Relaxed structures: Ti4ZnGeC2

In Ti4ZnGeC2, one C atom in 8 was replaced by B, N or F. All runs used one cell of 32 atoms, in which the atoms and the lattice relaxed.

Ti4ZnGeC2 (P-6m2), relaxed in HSE06:
{"group": "P-6m2", "cell": {"a": 3.05, "c": 13.316}, "sites": [["C", "2h", "1/3", "2/3", 0.2558], ["Ge", "1f", "2/3", "1/3", 0.5], ["Ti", "2g", 0, 0, 0.3425], ["Ti", "2i", "2/3", "1/3", 0.1713], ["Zn", "1a", 0, 0, 0]]}

B substituting for C in Ti4ZnGeC2 (P-6m2), 1 in 8, relaxed in r2SCAN:
{"group": "P3m1", "cell": {"a": 6.155, "c": 13.288}, "sites": [["B", "1a", 0, 0, 0.2545], ["C", "1a", 0, 0, 0.7454], ["C", "3d", 0.0002, 0.5001, 0.255], ["C", "3d", 0.5, 0, 0.7452], ["Ge", "1b", "1/3", "2/3", 0.5013], ["Ge", "3d", 0.335, 0.1675, 0.5003], ["Ti", "1b", "1/3", "2/3", 0.1701], ["Ti", "1b", "1/3", "2/3", 0.8301], ["Ti", "1c", "2/3", "1/3", 0.3418], ["Ti", "1c", "2/3", "1/3", 0.6587], ["Ti", "3d", 0.1665, 0.3329, 0.6581], ["Ti", "3d", 0.1689, 0.3378, 0.3438], ["Ti", "3d", 0.3334, 0.1667, 0.8311], ["Ti", "3d", 0.3405, 0.1703, 0.167], ["Zn", "1c", "2/3", "1/3", 0.9982], ["Zn", "3d", 0.1694, 0.3388, 0.9994]]}

B substituting for C in Ti4ZnGeC2 (P-6m2), 1 in 8, relaxed in PBEsol:
{"group": "P3m1", "cell": {"a": 6.104, "c": 13.217}, "sites": [["B", "1a", 0, 0, 0.254], ["C", "1a", 0, 0, 0.7459], ["C", "3d", 0, 0.5, 0.7457], ["C", "3d", 0.0002, 0.5001, 0.2546], ["Ge", "1b", "1/3", "2/3", 0.5014], ["Ge", "3d", 0.3346, 0.1673, 0.5003], ["Ti", "1b", "1/3", "2/3", 0.1699], ["Ti", "1b", "1/3", "2/3", 0.8306], ["Ti", "1c", "2/3", "1/3", 0.3415], ["Ti", "1c", "2/3", "1/3", 0.659], ["Ti", "3d", 0.1665, 0.333, 0.6585], ["Ti", "3d", 0.1692, 0.3384, 0.3435], ["Ti", "3d", 0.3333, 0.1667, 0.8313], ["Ti", "3d", 0.3411, 0.1705, 0.1666], ["Zn", "1c", "2/3", "1/3", 0.998], ["Zn", "3d", 0.1688, 0.3376, 0.9994]]}

B substituting for C in Ti4ZnGeC2 (P-6m2), 1 in 8, relaxed in HSE06:
{"group": "P3m1", "cell": {"a": 6.122, "c": 13.349}, "sites": [["B", "1a", 0, 0, 0.2561], ["C", "1a", 0, 0, 0.744], ["C", "3d", 0.0001, 0.5, 0.7439], ["C", "3d", 0.0004, 0.5002, 0.2563], ["Ge", "1b", "1/3", "2/3", 0.5011], ["Ge", "3d", 0.3348, 0.1674, 0.5003], ["Ti", "1b", "1/3", "2/3", 0.1724], ["Ti", "1b", "1/3", "2/3", 0.8277], ["Ti", "1c", "2/3", "1/3", 0.3423], ["Ti", "1c", "2/3", "1/3", 0.6583], ["Ti", "3d", 0.1665, 0.3331, 0.6578], ["Ti", "3d", 0.1689, 0.3379, 0.3441], ["Ti", "3d", 0.3333, 0.1667, 0.8283], ["Ti", "3d", 0.3404, 0.1702, 0.1698], ["Zn", "1c", "2/3", "1/3", 0.9982], ["Zn", "3d", 0.1681, 0.3362, 0.9995]]}

N substituting for C in Ti4ZnGeC2 (P-6m2), 1 in 8, relaxed in r2SCAN:
{"group": "P3m1", "cell": {"a": 6.121, "c": 13.224}, "sites": [["C", "1a", 0, 0, 0.7455], ["C", "3d", 0, 0.5, 0.2541], ["C", "3d", 0.0001, 0.5001, 0.7458], ["Ge", "1b", "1/3", "2/3", 0.4993], ["Ge", "3d", 0.3323, 0.1661, 0.4997], ["N", "1a", 0, 0, 0.254], ["Ti", "1b", "1/3", "2/3", 0.1675], ["Ti", "1b", "1/3", "2/3", 0.8324], ["Ti", "1c", "2/3", "1/3", 0.3425], ["Ti", "1c", "2/3", "1/3", 0.6574], ["Ti", "3d", 0.1662, 0.3323, 0.3413], ["Ti", "3d", 0.1668, 0.3337, 0.6577], ["Ti", "3d", 0.3317, 0.1658, 0.1694], ["Ti", "3d", 0.3332, 0.1666, 0.8316], ["Zn", "1c", "2/3", "1/3", 0.0011], ["Zn", "3d", 0.1636, 0.3273, 0.0005]]}

N substituting for C in Ti4ZnGeC2 (P-6m2), 1 in 8, relaxed in PBEsol:
{"group": "P3m1", "cell": {"a": 6.071, "c": 13.159}, "sites": [["C", "1a", 0, 0, 0.7458], ["C", "3d", 0, 0.5, 0.2538], ["C", "3d", 0.0001, 0.5001, 0.7461], ["Ge", "1b", "1/3", "2/3", 0.4992], ["Ge", "3d", 0.3325, 0.1663, 0.4998], ["N", "1a", 0, 0, 0.2536], ["Ti", "1b", "1/3", "2/3", 0.1673], ["Ti", "1b", "1/3", "2/3", 0.8325], ["Ti", "1c", "2/3", "1/3", 0.3422], ["Ti", "1c", "2/3", "1/3", 0.6577], ["Ti", "3d", 0.1659, 0.3319, 0.3409], ["Ti", "3d", 0.1668, 0.3336, 0.658], ["Ti", "3d", 0.3316, 0.1658, 0.1692], ["Ti", "3d", 0.3333, 0.1666, 0.8318], ["Zn", "1c", "2/3", "1/3", 0.0012], ["Zn", "3d", 0.1642, 0.3285, 0.0005]]}

N substituting for C in Ti4ZnGeC2 (P-6m2), 1 in 8, relaxed in HSE06:
{"group": "P3m1", "cell": {"a": 6.088, "c": 13.278}, "sites": [["C", "1a", 0, 0, 0.7442], ["C", "3d", 0, 0.5, 0.7445], ["C", "3d", 0.5001, 0.0001, 0.2554], ["Ge", "1b", "1/3", "2/3", 0.4993], ["Ge", "3d", 0.3324, 0.1662, 0.4997], ["N", "1a", 0, 0, 0.2551], ["Ti", "1b", "1/3", "2/3", 0.1705], ["Ti", "1b", "1/3", "2/3", 0.8295], ["Ti", "1c", "2/3", "1/3", 0.343], ["Ti", "1c", "2/3", "1/3", 0.6568], ["Ti", "3d", 0.1662, 0.3323, 0.3418], ["Ti", "3d", 0.1668, 0.3336, 0.6571], ["Ti", "3d", 0.3318, 0.1659, 0.172], ["Ti", "3d", 0.3332, 0.1666, 0.829], ["Zn", "1c", "2/3", "1/3", 0.001], ["Zn", "3d", 0.1649, 0.3299, 0.0006]]}

F substituting for C in Ti4ZnGeC2 (P-6m2), 1 in 8, relaxed in r2SCAN:
{"group": "P3m1", "cell": {"a": 6.137, "c": 13.229}, "sites": [["C", "1a", 0, 0, 0.7462], ["C", "3d", 0.0005, 0.5003, 0.7465], ["C", "3d", 0.0007, 0.5004, 0.2535], ["F", "1a", 0, 0, 0.2525], ["Ge", "1b", "1/3", "2/3", 0.5032], ["Ge", "3d", 0.3325, 0.1663, 0.5004], ["Ti", "1b", "1/3", "2/3", 0.1666], ["Ti", "1b", "1/3", "2/3", 0.8333], ["Ti", "1c", "2/3", "1/3", 0.3431], ["Ti", "1c", "2/3", "1/3", 0.6577], ["Ti", "3d", 0.1666, 0.3332, 0.6581], ["Ti", "3d", 0.1755, 0.3511, 0.3455], ["Ti", "3d", 0.3329, 0.1664, 0.8317], ["Ti", "3d", 0.355, 0.1775, 0.1636], ["Zn", "1c", "2/3", "1/3", 0.9966], ["Zn", "3d", 0.1623, 0.3246, 0.001]]}

F substituting for C in Ti4ZnGeC2 (P-6m2), 1 in 8, relaxed in PBEsol:
{"group": "P3m1", "cell": {"a": 6.083, "c": 13.172}, "sites": [["C", "1a", 0, 0, 0.7464], ["C", "3d", 0.0005, 0.5003, 0.7468], ["C", "3d", 0.0009, 0.5004, 0.2535], ["F", "1a", 0, 0, 0.2516], ["Ge", "1b", "1/3", "2/3", 0.5028], ["Ge", "3d", 0.333, 0.1665, 0.5005], ["Ti", "1b", "1/3", "2/3", 0.1664], ["Ti", "1b", "1/3", "2/3", 0.8335], ["Ti", "1c", "2/3", "1/3", 0.343], ["Ti", "1c", "2/3", "1/3", 0.6582], ["Ti", "3d", 0.1666, 0.3333, 0.6583], ["Ti", "3d", 0.1743, 0.3487, 0.345], ["Ti", "3d", 0.3329, 0.1664, 0.8319], ["Ti", "3d", 0.3543, 0.1772, 0.1637], ["Zn", "1c", "2/3", "1/3", 0.9968], ["Zn", "3d", 0.1625, 0.325, 0.0009]]}

F substituting for C in Ti4ZnGeC2 (P-6m2), 1 in 8, relaxed in HSE06:
{"group": "P3m1", "cell": {"a": 6.101, "c": 13.3}, "sites": [["C", "1a", 0, 0, 0.7452], ["C", "3d", 0.0004, 0.5002, 0.7454], ["C", "3d", 0.001, 0.5005, 0.2544], ["F", "1a", 0, 0, 0.2512], ["Ge", "1b", "1/3", "2/3", 0.504], ["Ge", "3d", 0.3333, 0.1667, 0.5005], ["Ti", "1b", "1/3", "2/3", 0.169], ["Ti", "1b", "1/3", "2/3", 0.8304], ["Ti", "1c", "2/3", "1/3", 0.3436], ["Ti", "1c", "2/3", "1/3", 0.6575], ["Ti", "3d", 0.1665, 0.333, 0.6578], ["Ti", "3d", 0.1762, 0.3525, 0.3464], ["Ti", "3d", 0.3329, 0.1665, 0.8292], ["Ti", "3d", 0.3561, 0.1781, 0.1662], ["Zn", "1c", "2/3", "1/3", 0.9964], ["Zn", "3d", 0.1638, 0.3276, 0.001]]}
